Relaxed structures: Nb3W2C2N3

The amount of B in Nb3W2C2N3 was varied, by putting it in place of one C atom (site 1 of 2) in cells of 40 and 20 atoms. In each cell the atoms and the lattice relaxed.

Nb3W2C2N3 (P3m1), relaxed in TPSS (VASP):
{"group": "P3m1", "cell": {"a": 2.942, "c": 14.425}, "sites": [["C", "1b", "1/3", "2/3", 0.5949], ["C", "1b", "1/3", "2/3", 0.9947], ["N", "1b", "1/3", "2/3", 0.2023], ["N", "1b", "1/3", "2/3", 0.403], ["N", "1b", "1/3", "2/3", 0.8036], ["Nb", "1c", "2/3", "1/3", 0.0996], ["Nb", "1c", "2/3", "1/3", 0.3008], ["Nb", "1c", "2/3", "1/3", 0.6997], ["W", "1c", "2/3", "1/3", 0.5007], ["W", "1c", "2/3", "1/3", 0.9007]]}

Nb3W2C2N3 (P3m1), relaxed in r2SCAN (GPAW):
{"group": "P3m1", "cell": {"a": 2.935, "c": 14.351}, "sites": [["C", "1b", "1/3", "2/3", 0.5942], ["C", "1b", "1/3", "2/3", 0.9939], ["N", "1b", "1/3", "2/3", 0.2028], ["N", "1b", "1/3", "2/3", 0.4038], ["N", "1b", "1/3", "2/3", 0.8043], ["Nb", "1c", "2/3", "1/3", 0.0993], ["Nb", "1c", "2/3", "1/3", 0.3008], ["Nb", "1c", "2/3", "1/3", 0.6995], ["W", "1c", "2/3", "1/3", 0.5007], ["W", "1c", "2/3", "1/3", 0.9006]]}

B substituting for C (site 1 of 2) in Nb3W2C2N3 (P3m1), 12.5% B, relaxed in PBE (VASP):
{"group": "P3m1", "cell": {"a": 5.902, "c": 14.408}, "sites": [["B", "1a", 0, 0, 0.9956], ["C", "1a", 0, 0, 0.5945], ["C", "3d", 0.0002, 0.5001, 0.5945], ["C", "3d", 0.0003, 0.5001, 0.9945], ["N", "1a", 0, 0, 0.203], ["N", "1a", 0, 0, 0.4033], ["N", "1a", 0, 0, 0.8033], ["N", "3d", 0, 0.5, 0.4033], ["N", "3d", 0.5009, 0.0018, 0.2033], ["N", "3d", 0.501, 0.0021, 0.8027], ["Nb", "1c", "2/3", "1/3", 0.0992], ["Nb", "1c", "2/3", "1/3", 0.3008], ["Nb", "1c", "2/3", "1/3", 0.6994], ["Nb", "3d", 0.1666, 0.3332, 0.6995], ["Nb", "3d", 0.1666, 0.3332, 0.3009], ["Nb", "3d", 0.1676, 0.3352, 0.1001], ["W", "1c", "2/3", "1/3", 0.5007], ["W", "1c", "2/3", "1/3", 0.9006], ["W", "3d", 0.1667, 0.3334, 0.5007], ["W", "3d", 0.1676, 0.3353, 0.9003]]}

B substituting for C (site 1 of 2) in Nb3W2C2N3 (P3m1), 25% B, relaxed in PBE (VASP):
20
Lattice="1.4778 -2.5596 0 -2.9556 0 0 0 0 -28.8676" pbc="T T T"
C -1.478 -0.853 -28.791
W 0 -1.706 -27.441
N -1.478 -0.853 -26.05
Nb 0 -1.706 -24.546
C -1.478 -0.853 -23.042
W 0 -1.706 -21.687
N -1.478 -0.853 -20.291
Nb 0 -1.706 -18.807
N -1.478 -0.853 -17.421
Nb 0 -1.706 -15.905
B -1.478 -0.853 -14.365
W 0 -1.706 -12.964
N -1.478 -0.853 -11.52
Nb 0 -1.706 -10.069
C -1.478 -0.853 -8.546
W 0 -1.706 -7.203
N -1.478 -0.853 -5.795
Nb 0 -1.706 -4.326
N -1.478 -0.853 -2.91
Nb 0 -1.706 -1.432

B substituting for C (site 1 of 2) in Nb3W2C2N3 (P3m1), 25% B, relaxed in r2SCAN (GPAW):
20
Lattice="1.4724 -2.5503 0 -2.9449 0 0 0 0 -28.7663" pbc="T T T"
C -1.472 -0.85 -28.681
W 0 -1.7 -27.343
N -1.472 -0.85 -25.964
Nb 0 -1.7 -24.459
C -1.472 -0.85 -22.952
W 0 -1.7 -21.61
N -1.472 -0.85 -20.227
Nb 0 -1.7 -18.74
N -1.472 -0.85 -17.365
Nb 0 -1.7 -15.844
B -1.472 -0.85 -14.308
W 0 -1.7 -12.922
N -1.472 -0.85 -11.483
Nb 0 -1.7 -10.036
C -1.472 -0.85 -8.508
W 0 -1.7 -7.179
N -1.472 -0.85 -5.782
Nb 0 -1.7 -4.312
N -1.472 -0.85 -2.906
Nb 0 -1.7 -1.425
